Magnetic moments of Ag2FeAs2O7 (Imma)

The starting structure is that of Li2PdP2O7 (Imma), with Pd replaced by Fe, P replaced by As, and Li replaced by Ag.

Method
VASP relaxed the atoms and the lattice in PBE+U, with PBE PAW potentials (O, Fe_pv, As, Ag), a 520 eV cutoff, Gaussian smearing of 0.05 eV, U = 5.3 eV on Fe d and 5×5×5 k-points along the computed cell's own vectors. r2SCAN was run once at that geometry, with no U, from the same starting spins. The spins are collinear and spin–orbit coupling is left out, so no moment has an orbital part. An atom's moment is the part within a sphere round it, so the atoms' moments needn't add up to the cell's. In a test, such moments on V to Ni lay typically 0.2 to 0.4 μB from measured ordered moments. In a test, a search of spin orders like the one below ended with antiparallel spins for three in four known antiferromagnets, and with parallel ones for seven in eight ferromagnets.

Computing times, on virtual CPUs of a shared server
Method | k-points | Work | Runs | Total CPU time
PBE+U (VASP) | 5×5×5 | 1 cell of 24 atoms, relaxed | 6 | 11 h
r2SCAN (VASP) | 5×5×5 | 1 cell of 24 atoms, fixed geometry | 1 | 4.5 h
A total includes any relaxation, mostly from another method's geometry, and further runs for band edges, spin states, other properties or references, whose cells and meshes can differ.

The atoms moved far, or the cell changed much in shape, as it relaxed. So its bonds may not be those of the starting structure. The PBE+U formation energy is against the pure elements, each relaxed by the same method but with no U on Fe. It includes the fitted corrections of Wang et al. (2021) that the Materials Project uses: −0.687 eV for each O and −2.256 eV for each Fe. In a test on known compounds, such values lay typically 0.05 eV per atom from measured enthalpies, and over 0.18 in one case of ten. It doesn't show whether the crystal is stable against other compounds.

Structure
The crystal is orthorhombic (Imma). Its 24-atom cell in fractional coordinates:
a, b, c = 9.117, 9.117, 9.117 Å; α, β, γ = 123.63°, 70.85°, 140.72°
O 0.7109 0.3961 0.9847
O 0.9114 0.3961 0.1852
O 0.0886 0.2738 0.4847
O 0.5048 0.7548 0.75
O 0.4952 0.2452 0.25
O 0.7106 0.7685 0.9421
O 0.2891 0.2738 0.6852
O 0.7109 0.7262 0.3148
O 0.2894 0.2315 0.0579
O 0.0886 0.6039 0.8148
O 0.6736 0.2315 0.4421
O 0.9114 0.7262 0.5153
O 0.3264 0.7685 0.5579
O 0.2891 0.6039 0.0153
Fe 0 0.5 0
Fe 0 0 0.5
As 0.5512 0.4043 0.1469
As 0.7574 0.4043 0.3531
As 0.4488 0.5957 0.8531
As 0.2426 0.5957 0.6469
Ag 0.7612 0 0.2612
Ag 0.2388 0 0.7388
Ag 0.7612 0.5 0.7612
Ag 0.2388 0.5 0.2388

Spin moments in μB, in the same order of atoms:
PBE+U: 0.02 0.02 −0.02 0.00 0.00 0.00 −0.02 −0.02 0.00 0.02 0.00 −0.02 0.00 0.02 3.74 −3.74 0.00 0.00 0.00 0.00 0.00 0.00 0.00 0.00
r2SCAN: 0.04 0.04 −0.04 0.00 0.00 0.00 −0.04 −0.04 0.00 0.04 0.00 −0.04 0.00 0.04 3.66 −3.66 0.00 0.00 0.00 0.00 0.00 0.00 0.00 0.00

Results
Property | Method and value
Net spin moment of the 24-atom cell | PBE+U gives 0.00 μB, r2SCAN gives 0.00 μB
Formation energy | PBE+U gives −1.335 eV/atom
Volume | PBE+U gives 16.34 Å³ per atom

In PBE+U the state given has antiparallel spins that cancel, and a gap at the computed k-points. Its spins started with sizes of 5 μB on Fe. The crystal was first relaxed from a start with parallel spins, and one other pattern of signs was then tried at that geometry. That lay 3 meV per atom of Fe below the first state, so it was relaxed in its turn and is the one given. The first had parallel spins, with a net moment of 8.00 μB for this cell. So small a difference leaves the true order open. The relaxation kept the symmetry of the atoms and their starting spins. Any distortions of under 0.02 Å were then averaged out.